Relaxed structures from a DFT study of interstitial P in YOF (R-3m)

They can include metastable forms and reference structures, such as a clean host or a free molecule. Learned potentials proposed many of the starting structures, and made any amorphous part.

A periodic cell (F44O44PY44, charge +5), relaxed in r2SCAN:
133
Lattice="-1.8981 -1.0959 12.5995 -11.3886 2.1917 -6.2998 3.7962 -10.9587 -6.2998" pbc="T T T"
O -7.561 -8.778 -10.253
O -5.691 -7.681 -8.599
O -7.621 -4.407 -8.598
Y -3.838 -8.74 -8.059
Y -5.722 -5.51 -8.057
Y -7.554 -8.768 -8.005
F -1.602 -9.973 -7.183
F -3.846 -6.569 -6.97
F -9.469 -3.312 -6.96
F -7.505 -6.547 -6.896
F -3.664 -8.8 -5.676
F -9.563 1.053 -5.658
F 0.011 -8.753 -5.583
F -7.577 -8.745 -5.562
F -1.939 -5.574 -5.618
F -7.653 -2.185 -5.641
F -9.415 -5.454 -5.523
F -5.561 -5.395 -5.426
Y -5.823 -3.182 -4.783
Y -3.773 -6.706 -4.607
Y -7.667 0.039 -4.581
Y -1.848 -9.887 -4.537
Y 1.928 -9.859 -4.461
Y 0.058 -6.673 -4.492
Y -7.542 -6.546 -4.53
Y -9.502 -3.296 -4.498
O -3.581 -3.725 -4.263
O -5.643 -7.705 -4.027
O -1.888 -7.68 -3.974
O 1.907 -7.704 -3.951
O -9.479 -1.119 -3.963
O -5.815 -1.016 -4.006
O -7.498 -4.296 -3.846
P -3.375 -2.449 -3.217
O -4.822 -2.968 -2.541
O -3.633 -0.925 -2.528
O -5.687 -9.861 -2.303
O -1.866 -9.829 -2.308
O -7.603 -6.627 -2.274
O -3.791 -6.464 -2.338
O -2.225 -3.116 -2.321
O -11.364 -0.01 -2.26
O 1.943 -9.859 -2.229
O 0.033 -6.635 -2.222
O -9.543 -3.301 -2.22
O -7.636 0.032 -2.235
Y -5.695 -7.717 -1.751
Y -9.5 -7.708 -1.741
Y -1.873 -7.711 -1.714
Y 1.946 -7.706 -1.657
Y 0.173 -4.494 -1.658
Y -9.509 -1.091 -1.709
Y -5.794 -1.031 -1.708
Y -7.792 -4.509 -1.638
Y -3.763 -4.56 -1.326
Y -1.728 -1.061 -1.339
F -7.34 -2.396 -0.88
F -5.764 -5.274 -0.765
F -7.629 -8.822 -0.734
F -3.791 -8.702 -0.725
F -9.524 -5.55 -0.666
F -1.819 -5.404 -0.679
F -0.057 -2.347 -0.701
F 0.027 -8.849 -0.576
F -9.5 1.109 -0.639
F -3.624 -2.313 -0.369
F -9.582 -7.761 0.627
F -5.718 -7.598 0.605
F -9.373 -1.171 0.626
F -1.89 -7.695 0.723
F -7.648 -4.413 0.707
F 0.044 -4.43 0.74
F -5.707 -1.062 0.655
F -3.798 -4.53 0.839
F -1.785 -1.036 0.827
F 0.018 -11.149 0.866
Y -7.625 -8.778 1.712
Y -3.821 -8.766 1.73
Y -11.277 -2.218 1.748
Y -7.562 -2.203 1.738
Y -9.439 1.068 1.711
Y 0.01 -8.786 1.779
Y -9.514 -5.507 1.765
Y -5.755 -5.511 1.768
Y -1.867 -5.518 1.816
Y -3.795 -2.185 1.835
Y 0.037 -2.217 1.806
O 1.932 -9.864 2.305
O -5.719 -9.84 2.256
O -7.639 -6.616 2.282
O -3.82 -6.618 2.299
O 0.008 -6.61 2.34
O -9.462 -3.302 2.298
O -5.691 -3.293 2.252
O -1.88 -3.298 2.309
O -11.322 -0.021 2.271
O -7.566 0.004 2.282
O -3.765 -0.006 2.338
O -1.926 -9.972 2.409
O -3.828 -8.752 4.021
O 0.014 -8.758 4.041
O -5.741 -5.485 3.987
O -1.915 -5.487 4.043
O -11.356 -2.21 4.021
O -7.583 -2.183 3.986
O -3.794 -2.192 4.078
Y -3.86 -6.589 4.504
Y -9.459 -3.301 4.548
Y -5.719 -3.284 4.502
Y -1.869 -3.262 4.535
Y -11.326 -0.028 4.548
Y -7.581 0.014 4.53
Y -1.907 -9.649 4.633
Y -0.032 -6.56 4.617
Y -3.765 0.008 4.596
F -0.211 -11.027 5.511
F -3.825 -4.399 5.512
F -7.71 -4.501 5.553
F -9.479 -1.088 5.605
F -1.865 -1.078 5.64
F -5.669 -0.918 5.556
F -1.926 -7.636 5.651
F -0.041 -4.381 5.676
F -6.199 -2.998 6.659
F -7.627 0.064 6.935
F -0.001 -6.606 7.018
F -1.866 -3.206 7.009
Y -3.409 -4.623 7.617
Y -5.849 -1.038 7.809
Y -1.755 -1.03 7.986
O -4.29 -2.736 8.335
O -1.821 -5.542 8.676
O -1.976 -1.193 10.243

A periodic cell (F44O44PY44, charge -2, atomic moments summing to 0.6 μB), relaxed in r2SCAN:
133
Lattice="-1.8981 -1.0959 12.5995 -11.3886 2.1917 -6.2998 3.7962 -10.9587 -6.2998" pbc="T T T"
O -7.727 -8.627 -10.176
O -7.616 -4.356 -8.55
O -5.698 -7.502 -8.313
Y -7.569 -8.78 -7.972
Y -3.821 -8.796 -8.012
Y -5.694 -5.358 -7.911
F -1.862 -9.849 -6.953
F -9.509 -3.237 -6.992
F -7.654 -6.495 -6.884
F -3.729 -6.516 -6.921
F -3.762 -8.755 -5.61
F -7.615 -8.709 -5.611
F 0 -8.734 -5.6
F -1.849 -5.47 -5.597
F -9.543 -5.427 -5.603
F -5.691 -5.439 -5.577
F -7.604 -2.277 -5.558
Y -1.888 -9.863 -4.563
Y -5.668 -9.848 -4.573
Y -3.772 -6.567 -4.564
Y -9.485 -3.293 -4.555
Y 1.877 -9.828 -4.542
Y -7.588 -6.615 -4.482
Y 0.007 -6.569 -4.546
Y -5.708 -3.279 -4.539
Y -7.62 0.046 -4.511
O -1.886 -7.668 -3.994
O 1.924 -7.66 -4.001
O -5.623 -7.639 -4.035
O -7.594 -4.418 -3.972
O -3.792 -4.395 -4.003
O -9.485 -1.15 -4.029
O -5.679 -1.094 -4.006
F -9.501 1.162 -3.002
F -7.589 -8.774 -2.839
O -5.568 -10.007 -2.35
O -1.893 -9.86 -2.282
O -3.81 -6.607 -2.278
O -0.001 -6.578 -2.284
O -9.487 -3.254 -2.276
O -5.668 -3.29 -2.29
O -1.906 -3.312 -2.312
O -3.776 0.014 -2.272
O 1.855 -9.818 -2.213
O -11.488 -0.037 -2.208
O -7.477 -0.042 -2.222
O -7.589 -6.491 -2.15
Y -5.723 -7.766 -1.764
Y -9.473 -7.722 -1.775
Y -9.48 -1.008 -1.768
Y 0.003 -10.94 -1.724
Y -1.909 -7.675 -1.726
Y 1.902 -7.655 -1.691
Y -3.799 -4.419 -1.732
Y 0.013 -4.375 -1.733
Y -7.594 -4.348 -1.701
Y -5.65 -1.109 -1.716
Y -1.919 -1.139 -1.73
F -0.017 -2.237 -0.758
F -3.825 -8.759 -0.67
F -0.045 -8.747 -0.654
F -5.63 -5.451 -0.661
F -1.89 -5.484 -0.706
F -9.529 -5.435 -0.659
F -7.535 -2.203 -0.682
F -3.766 -2.222 -0.667
F -9.487 1.078 -0.561
F -9.427 -1.168 0.638
F -0.028 -10.943 0.686
F -9.328 -7.633 0.659
F -5.848 -7.642 0.656
F -1.911 -7.635 0.687
F -7.568 -4.399 0.679
F -3.741 -4.381 0.694
F -0.017 -4.388 0.694
F -5.631 -1.099 0.678
F -1.856 -1.078 0.695
Y -11.37 -2.26 1.63
Y -3.781 -8.745 1.747
Y -0.024 -8.733 1.739
Y -9.473 -5.468 1.744
Y -5.684 -5.469 1.733
Y -1.884 -5.44 1.742
Y -7.555 -2.196 1.697
Y -3.752 -2.184 1.738
Y 0.089 -2.071 1.827
O -11.396 -0.067 1.985
Y -7.634 -8.626 2.091
O -7.538 -0.019 2.236
O -1.891 -9.843 2.317
O 1.828 -9.806 2.255
O -3.811 -6.567 2.29
O -0.017 -6.563 2.318
O -9.458 -3.302 2.262
O -5.639 -3.296 2.26
O -1.876 -3.264 2.298
O -3.783 0.014 2.3
O -5.592 -9.748 2.368
O -7.587 -6.44 2.415
O -11.359 -2.226 3.903
O -7.531 -2.228 3.928
O 0.024 -8.77 4.024
O -5.667 -5.451 4.037
O -1.91 -5.483 4.007
O -3.794 -2.175 4.008
O -3.766 -8.753 4.059
Y -11.462 -0.043 4.171
Y -1.884 -9.848 4.582
Y -3.794 -6.582 4.576
Y 0.019 -6.569 4.564
Y -9.474 -3.266 4.551
Y -5.669 -3.28 4.55
Y -1.926 -3.304 4.575
Y -7.564 -0.062 4.571
F -1.866 -7.656 5.626
F -3.815 -4.393 5.616
F -0.012 -4.416 5.599
F -7.594 -4.317 5.632
F -5.678 -1.116 5.631
F -1.933 -1.076 5.632
F 0.036 -10.921 5.663
F -9.195 -1.311 5.676
P -11.266 0.565 6.59
F -0.011 -6.593 6.995
F -5.711 -3.31 6.977
F -1.961 -3.319 6.952
F -7.55 0.047 7.021
Y -3.804 -4.384 8.027
Y -5.71 -1.089 8.044
Y -1.94 -1.055 7.982
O -3.84 -2.209 8.546
O -1.896 -5.483 8.588
O -2.056 -1.162 10.228

A periodic cell (F44O44PY44, atomic moments summing to 0.7 μB), relaxed in r2SCAN:
133
Lattice="-1.8981 -1.0959 12.5995 -11.3886 2.1917 -6.2998 3.7962 -10.9587 -6.2998" pbc="T T T"
O -7.732 -8.718 -10.344
O -7.62 -4.375 -8.58
O -5.707 -7.564 -8.535
Y -3.855 -8.806 -8.061
Y -7.585 -8.79 -8.042
Y -5.697 -5.417 -7.992
F -1.893 -9.855 -6.991
F -7.6 -6.56 -6.966
F -3.782 -6.579 -6.983
F -9.487 -3.271 -6.968
F -3.799 -8.773 -5.658
F -7.589 -8.766 -5.631
F -0.02 -8.759 -5.628
F -9.499 -5.499 -5.619
F -5.668 -5.474 -5.6
F -1.897 -5.485 -5.616
F -7.556 -2.244 -5.587
Y -5.683 -9.859 -4.588
Y -1.912 -9.872 -4.57
Y 1.824 -9.838 -4.576
Y -7.574 -6.59 -4.56
Y -3.787 -6.582 -4.566
Y -0.009 -6.567 -4.57
Y -9.493 -3.366 -4.566
Y -5.66 -3.325 -4.539
Y -7.597 -0.246 -4.433
O -5.683 -7.676 -4.012
O -1.897 -7.677 -4.017
O 1.876 -7.661 -4.005
O -7.578 -4.407 -4.002
O -3.754 -4.387 -3.983
O -9.517 -1.244 -4.043
O -5.642 -1.17 -3.953
F -9.439 1.128 -3.371
O -5.704 -9.871 -2.344
O -1.9 -9.877 -2.304
O 1.891 -9.86 -2.277
O -7.579 -6.575 -2.293
O -3.799 -6.577 -2.301
O 0.011 -6.558 -2.291
O -9.482 -3.303 -2.271
O -5.673 -3.319 -2.276
O -3.769 0.004 -2.278
O -1.836 -3.256 -2.232
O -7.509 -0.074 -2.23
O -11.453 -0.041 -2.217
Y -9.501 -7.662 -1.753
Y -1.879 -7.667 -1.761
Y -5.692 -7.678 -1.711
Y 1.896 -7.682 -1.732
Y -7.582 -4.392 -1.723
Y -3.775 -4.399 -1.715
Y 0.021 -4.394 -1.718
Y -9.504 -1.091 -1.738
Y -5.641 -1.139 -1.686
Y -1.889 -1.075 -1.716
F -7.729 -8.717 -0.767
F -0.009 -8.772 -0.692
F -3.653 -8.693 -0.714
F -9.491 -5.489 -0.683
F -1.909 -5.491 -0.696
F -5.669 -5.449 -0.697
F -7.579 -2.217 -0.671
F -3.786 -2.205 -0.677
F -9.487 1.097 -0.678
F 0.25 -2.06 -0.501
P -5.957 -10.022 0.532
F 0.003 -10.958 0.695
F -9.524 -7.624 0.712
F -1.822 -7.627 0.692
F -5.739 -7.483 0.732
F -7.589 -4.387 0.692
F -3.776 -4.371 0.703
F -0.042 -4.378 0.668
F -9.486 -1.097 0.664
F -5.684 -1.093 0.691
F -1.9 -1.134 0.664
Y 0.02 -8.773 1.737
Y -3.648 -8.67 1.681
Y -9.515 -5.45 1.738
Y -5.696 -5.445 1.75
Y -1.872 -5.448 1.746
Y -11.399 -2.205 1.705
Y -7.586 -2.185 1.73
Y -3.778 -2.194 1.742
Y 0.014 -2.185 1.834
Y -7.805 -8.654 1.859
O -5.526 -9.794 2.153
O -11.394 -0.004 2.245
O -1.871 -9.854 2.288
O 1.908 -9.866 2.29
O 0.005 -6.583 2.307
O -7.636 -6.499 2.338
O -3.759 -6.546 2.295
O -9.495 -3.275 2.279
O -5.685 -3.264 2.291
O -1.878 -3.278 2.314
O -7.595 0.002 2.286
O -3.81 -0.006 2.285
O -3.832 -8.784 3.973
O -0.011 -8.766 4.008
O -5.68 -5.467 4.013
O -1.895 -5.486 4.022
O -11.42 -2.201 3.958
O -7.577 -2.191 3.996
O -3.784 -2.198 4.004
Y -9.495 -3.293 4.541
Y -11.403 -0.01 4.455
Y -1.92 -9.858 4.559
Y -3.804 -6.589 4.568
Y 0.005 -6.578 4.57
Y -5.686 -3.271 4.568
Y -1.926 -3.31 4.594
Y -7.597 -0.004 4.586
Y -3.797 -0.002 4.564
F -9.52 -1.239 5.512
F 0.01 -10.951 5.623
F -1.916 -7.685 5.604
F -7.588 -4.366 5.617
F -3.802 -4.393 5.635
F 0.006 -4.408 5.622
F -5.639 -1.12 5.589
F -1.912 -1.085 5.623
F -0.015 -6.584 6.981
F -5.687 -3.3 6.991
F -1.901 -3.294 6.983
F -7.452 -0.169 6.996
Y -3.781 -4.385 8.05
Y -5.671 -1.124 8.047
Y -1.912 -1.094 8.008
O -1.906 -5.488 8.582
O -3.786 -2.209 8.592
O -1.918 -1.116 10.27

A periodic cell (F44O44PY44, charge +2, atomic moments summing to 0.8 μB), relaxed in r2SCAN:
133
Lattice="-1.8981 -1.0959 12.5995 -11.3886 2.1917 -6.2998 3.7962 -10.9587 -6.2998" pbc="T T T"
O -7.594 -8.78 -10.309
O -5.687 -7.699 -8.58
O -7.601 -4.403 -8.58
Y -7.583 -8.78 -8.039
Y -3.799 -8.818 -8.038
Y -5.708 -5.517 -8.012
F -1.891 -9.911 -6.997
F -3.796 -6.612 -6.956
F -9.528 -3.294 -7.014
F -7.554 -6.563 -6.948
F -9.539 1.053 -5.66
F -7.565 -8.768 -5.62
F -3.787 -8.78 -5.603
F -0.009 -8.77 -5.614
F -9.518 -5.497 -5.638
F -1.955 -5.427 -5.595
F -7.651 -2.217 -5.636
F -5.611 -5.445 -5.515
Y -1.891 -9.894 -4.574
Y -3.803 -6.664 -4.565
Y -7.601 -6.596 -4.565
Y 0.003 -6.606 -4.571
Y -9.562 -3.307 -4.58
Y -5.905 -3.295 -4.637
Y -7.608 -0.017 -4.575
Y 1.903 -9.863 -4.542
O -5.688 -7.709 -4.008
O -1.918 -7.676 -4.01
O 1.876 -7.678 -4
O -7.672 -4.404 -4.037
O -5.718 -1.159 -4.035
O -9.502 -1.116 -4.026
O -3.75 -4.252 -3.918
P -3.429 -2.866 -3.147
O -2.054 -3.272 -2.397
O -5.696 -9.906 -2.298
O -1.897 -9.873 -2.301
O 1.913 -9.859 -2.278
O -7.594 -6.593 -2.298
O -3.848 -6.59 -2.276
O -0.022 -6.572 -2.3
O -5.792 -3.442 -2.263
O -9.524 -3.311 -2.311
O -7.564 -0.053 -2.299
O -11.366 -0.005 -2.326
O -3.757 -0.024 -2.28
Y -9.48 -1.12 -1.754
Y -5.741 -7.758 -1.73
Y -1.899 -7.711 -1.735
Y 1.897 -7.685 -1.723
Y -9.489 -7.639 -1.727
Y -7.69 -4.42 -1.716
Y 0.046 -4.429 -1.749
Y -5.683 -1.164 -1.74
Y -1.806 -0.927 -1.674
Y -4.022 -4.63 -1.363
F -0.094 -2.256 -0.791
F -7.585 -8.784 -0.679
F -3.808 -8.795 -0.698
F -0.023 -8.769 -0.7
F -9.527 -5.497 -0.678
F -1.944 -5.423 -0.708
F -7.596 -2.229 -0.691
F -9.479 1.06 -0.689
F -5.807 -5.6 -0.571
F -3.798 -2.307 -0.561
F -0.017 -4.405 0.65
F 0.012 -10.969 0.681
F -9.489 -7.676 0.693
F -5.701 -7.729 0.718
F -1.924 -7.667 0.662
F -7.621 -4.416 0.704
F -9.478 -1.12 0.678
F -5.693 -1.115 0.68
F -1.88 -1.068 0.658
F -3.848 -4.483 0.814
Y -7.6 -8.793 1.74
Y -3.813 -8.821 1.723
Y -0.017 -8.793 1.727
Y -11.314 -2.201 1.712
Y -7.58 -2.213 1.721
Y 0.008 -2.198 1.713
Y -9.474 1.057 1.722
Y -9.504 -5.503 1.75
Y -5.747 -5.534 1.823
Y -1.904 -5.524 1.758
Y -3.803 -2.181 1.759
O -1.892 -3.296 2.243
O -5.717 -9.913 2.289
O -1.905 -9.914 2.277
O 1.901 -9.849 2.29
O -7.62 -6.612 2.331
O -3.817 -6.633 2.309
O -0.026 -6.606 2.281
O -9.481 -3.306 2.29
O -5.7 -3.311 2.286
O -11.375 -0.02 2.288
O -7.582 -0.022 2.288
O -3.786 -0.005 2.296
O -3.811 -8.815 4
O -0.024 -8.78 4.004
O -1.898 -5.501 3.986
O -11.389 -2.222 3.996
O -7.592 -2.214 4.003
O -3.786 -2.194 4.012
O -5.714 -5.505 4.054
Y -3.809 -6.635 4.536
Y -9.486 -3.307 4.547
Y -5.704 -3.285 4.537
Y -1.853 -3.279 4.474
Y -1.918 -9.874 4.556
Y -0.026 -6.59 4.565
Y -11.369 -0.028 4.554
Y -7.583 -0.03 4.565
Y -3.787 -0.006 4.575
F -3.716 -4.402 5.483
F 0.01 -10.928 5.62
F -1.945 -7.67 5.628
F -7.636 -4.403 5.635
F 0.023 -4.408 5.584
F -9.494 -1.124 5.609
F -5.688 -1.102 5.613
F -1.877 -1.089 5.595
F -5.623 -3.345 6.857
F -1.767 -3.253 6.869
F -0.019 -6.587 6.992
F -7.59 -0.049 6.99
Y -3.5 -4.321 7.66
Y -5.667 -1.15 8.025
Y -1.831 -1.046 8.013
O -1.885 -5.449 8.567
O -3.641 -2.191 8.55
O -1.857 -1.053 10.328

A periodic cell (F44O44PY44, charge +4, atomic moments summing to 0.7 μB), relaxed in r2SCAN:
133
Lattice="-1.8981 -1.0959 12.5995 -11.3886 2.1917 -6.2998 3.7962 -10.9587 -6.2998" pbc="T T T"
O -7.609 -8.773 -10.321
O -5.688 -7.674 -8.563
O -7.57 -4.34 -8.61
Y -7.605 -8.803 -8.078
Y -5.617 -5.442 -8.136
Y -3.808 -8.765 -8.02
F -7.59 -6.5 -7.251
F -3.741 -6.564 -6.996
F -9.461 -3.325 -6.961
F -1.982 -9.813 -6.923
F -7.602 -8.76 -5.776
F -5.587 -5.536 -5.66
F -0.015 -8.763 -5.611
F -1.86 -5.463 -5.622
F -7.572 -2.164 -5.592
F -9.476 1.035 -5.571
F -3.999 -8.625 -5.427
Y -7.588 -6.185 -5.171
Y -1.895 -9.861 -4.553
Y 0.042 -6.551 -4.608
Y -3.628 -6.489 -4.625
Y -9.523 -3.207 -4.566
Y -5.637 -3.202 -4.559
Y 1.856 -9.885 -4.508
Y -7.587 0.009 -4.55
O 1.902 -7.652 -4.037
O -6.26 -7.638 -3.952
O -1.857 -7.64 -4.038
O -7.582 -4.416 -4.029
O -3.77 -4.365 -4.012
O -9.504 -1.1 -3.995
O -5.662 -1.08 -3.982
O -8.866 -7.641 -3.901
P -7.545 -7.971 -3.132
O -3.833 -6.641 -2.37
O 1.877 -9.855 -2.279
O -1.911 -9.844 -2.309
O -5.658 -9.705 -2.301
O 0.006 -6.543 -2.324
O -9.45 -3.289 -2.295
O -5.704 -3.285 -2.294
O -1.89 -3.278 -2.294
O -11.39 0 -2.297
O -7.585 -0.006 -2.289
O -3.802 0.027 -2.258
O -7.54 -6.886 -2.021
Y -1.835 -7.66 -1.773
Y 1.864 -7.625 -1.843
Y -3.778 -4.358 -1.741
Y 0.014 -4.362 -1.741
Y -7.58 -4.279 -1.693
Y -9.493 -1.082 -1.741
Y -5.699 -1.072 -1.707
Y -1.924 -1.114 -1.724
Y -9.728 -7.714 -1.382
Y -5.401 -7.705 -1.362
F -0.051 -8.758 -0.705
F -9.424 -5.519 -0.729
F -5.702 -5.512 -0.709
F -1.935 -5.499 -0.731
F -7.586 -2.201 -0.682
F -3.798 -2.203 -0.711
F 0.004 -2.118 -0.727
F -9.444 1.065 -0.675
F -3.673 -8.795 -0.586
F -7.602 -8.859 -0.509
F 1.796 -7.745 0.638
F -0.005 -4.361 0.649
F -1.883 -7.628 0.71
F -7.578 -4.372 0.664
F -3.81 -4.385 0.66
F -9.491 -1.106 0.691
F -5.692 -1.08 0.688
F -1.919 -1.096 0.683
F -9.525 -7.658 0.793
F -5.638 -7.68 0.796
F 0.249 -10.779 0.907
Y -0.153 -8.666 1.7
Y -1.91 -5.439 1.724
Y -11.361 -2.22 1.746
Y -3.799 -2.183 1.736
Y -0.013 -2.186 1.719
Y -9.468 0.957 1.662
Y -7.595 -8.803 1.795
Y -3.794 -8.776 1.824
Y -9.457 -5.434 1.76
Y -5.656 -5.434 1.756
Y -7.555 -2.199 1.758
O -5.69 -9.865 2.332
O -1.91 -9.841 2.307
O -7.556 -6.564 2.263
O -3.774 -6.562 2.301
O 0.01 -6.537 2.295
O -9.453 -3.256 2.315
O -5.687 -3.277 2.301
O -1.907 -3.279 2.284
O -11.37 0.015 2.317
O -7.613 -0.012 2.3
O -3.822 0.006 2.314
O 0.06 -8.828 3.95
O -3.786 -8.761 4.046
O -1.87 -5.47 4.001
O -5.649 -5.449 4.002
O -11.376 -2.174 4.028
O -3.799 -2.181 4.005
O -7.54 -2.173 4.059
Y -1.897 -3.285 4.548
Y -1.941 -9.858 4.596
Y -3.757 -6.549 4.556
Y 0.014 -6.537 4.559
Y -9.465 -3.263 4.587
Y -5.656 -3.275 4.591
Y -11.384 0.016 4.608
Y -7.546 -0.016 4.592
Y -3.796 0.005 4.562
F -1.826 -7.67 5.59
F -3.766 -4.37 5.636
F 0.019 -4.389 5.606
F -1.953 -1.118 5.618
F -9.484 -1.019 5.57
F -0.077 -10.978 5.697
F -7.582 -4.418 5.651
F -5.597 -1 5.701
F 0.072 -6.568 6.971
F -5.684 -3.256 6.997
F -1.854 -3.28 7.002
F -7.6 -0.011 7.01
Y -3.764 -4.366 8.028
Y -1.894 -1.217 7.969
Y -5.695 -1.073 8.067
O -1.872 -5.466 8.577
O -3.777 -2.185 8.588
O -1.924 -0.969 10.295

A periodic cell (F44O44PY44, charge +5), relaxed in r2SCAN:
133
Lattice="-1.8981 -1.0959 12.5995 -11.3886 2.1917 -6.2998 3.7962 -10.9587 -6.2998" pbc="T T T"
O -7.559 -8.753 -10.278
O -5.675 -7.719 -8.561
O -7.635 -4.414 -8.542
Y -3.884 -8.904 -7.973
Y -7.622 -8.796 -8.011
Y -5.868 -5.585 -7.971
F -1.875 -7.967 -7.395
F -7.633 -6.619 -6.982
F -3.879 -6.376 -6.954
F -9.477 -3.296 -6.982
F -7.474 -2.269 -5.709
F -7.603 -8.791 -5.631
F -3.831 -8.687 -5.621
F 0.012 -8.733 -5.627
F -9.542 -5.486 -5.582
F -5.767 -5.515 -5.599
F -9.419 1.145 -5.567
F -1.884 -5.549 -5.175
Y -1.898 -9.794 -4.551
Y -7.63 -6.598 -4.553
Y -9.413 -3.29 -4.598
Y -5.647 -3.307 -4.63
Y -7.574 -0.027 -4.623
Y 1.906 -9.9 -4.539
Y -3.89 -6.626 -4.459
Y 0.073 -6.618 -4.431
O -3.797 -4.39 -4.062
O -9.446 -1.126 -4.051
O -5.672 -1.099 -4.1
O -5.754 -7.715 -3.992
O -1.898 -7.698 -3.955
O 1.905 -7.732 -3.957
O -7.573 -4.385 -4.044
O -5.645 -3.286 -2.364
O -7.623 -0.017 -2.362
O -3.764 0.021 -2.351
O -5.669 -9.903 -2.327
O -1.924 -9.887 -2.286
O 1.866 -9.91 -2.282
O -7.584 -6.566 -2.284
O -3.837 -6.596 -2.269
O 0.034 -6.587 -2.262
O -9.412 -3.283 -2.263
O -1.926 -3.233 -2.26
O -11.348 -0.002 -2.248
Y -5.697 -1.111 -1.879
Y -5.733 -7.725 -1.757
Y -7.541 -4.367 -1.83
Y -3.784 -4.413 -1.821
Y 0.039 -4.344 -1.786
Y -9.461 -1.11 -1.773
Y -9.45 -7.707 -1.725
Y -1.894 -7.698 -1.743
Y 1.865 -7.71 -1.674
Y -1.88 -1.075 -1.701
F -3.815 -8.785 -0.763
F -1.811 -5.53 -0.82
F -7.566 -8.784 -0.684
F -0.047 -8.776 -0.67
F -9.504 -5.546 -0.716
F -5.685 -5.392 -0.736
F 0.042 -2.159 -0.686
F -9.456 1.046 -0.67
F -7.399 -2.088 -0.601
F -4.134 -1.682 -0.411
F -5.824 0.617 -0.441
F -3.29 -3.863 0.28
F -7.806 -4.332 0.558
F 0.141 -4.3 0.582
F -9.62 -1.224 0.569
F -0.059 -10.923 0.702
F -9.436 -7.672 0.733
F -5.721 -7.625 0.7
F -1.93 -7.63 0.735
F -1.835 -1.133 0.724
Y -3.8 -8.95 1.433
O -3.848 -5.939 1.42
Y -6.068 -5.313 1.407
Y -1.605 -5.29 1.377
Y -0.033 -8.77 1.749
Y -11.421 -2.198 1.737
Y -7.732 -2.206 1.709
Y -3.667 -2.209 1.732
Y 0.089 -2.138 1.736
Y -9.524 1.076 1.712
Y -7.558 -8.772 1.766
Y -9.576 -5.512 1.777
O -5.733 -3.224 2.108
O -7.567 -0.059 2.169
O -3.856 -0.037 2.248
O 1.873 -9.861 2.298
O -0.002 -6.484 2.34
O -9.522 -3.318 2.319
O -11.39 -0.009 2.284
O -5.566 -9.865 2.353
O -2.026 -9.83 2.358
O -7.582 -6.498 2.377
O -1.747 -3.323 2.357
P -3.849 -6.135 2.905
O -3.932 -7.62 3.237
O -2.57 -5.625 3.584
O -5.071 -5.499 3.598
O -0.005 -8.815 4.003
O -11.373 -2.192 3.987
O -7.588 -2.238 3.986
O -3.78 -2.243 3.997
Y -5.678 -3.19 4.51
Y -7.597 -0.049 4.48
Y -1.768 -9.977 4.621
Y 0.194 -6.675 4.582
Y -9.528 -3.297 4.556
Y -1.88 -3.191 4.592
Y -11.382 -0.01 4.554
Y -3.827 0.005 4.556
Y -3.766 -6.797 5.368
F -7.25 -4.603 5.388
F -0.318 -4.625 5.368
F -5.679 -1.136 5.543
F -1.768 -7.501 5.634
F -9.499 -1.123 5.592
F -1.939 -1.117 5.604
F 0.023 -10.975 5.653
F -3.738 -4.591 5.724
F -5.639 -3.279 6.911
F -7.567 -0.051 6.871
F 0.051 -6.598 7.022
F -1.891 -3.281 6.969
Y -5.663 -1.104 8.005
Y -1.897 -1.09 8.047
Y -3.79 -4.307 8.104
O -1.887 -5.468 8.597
O -3.787 -2.165 8.6
O -1.894 -1.099 10.314
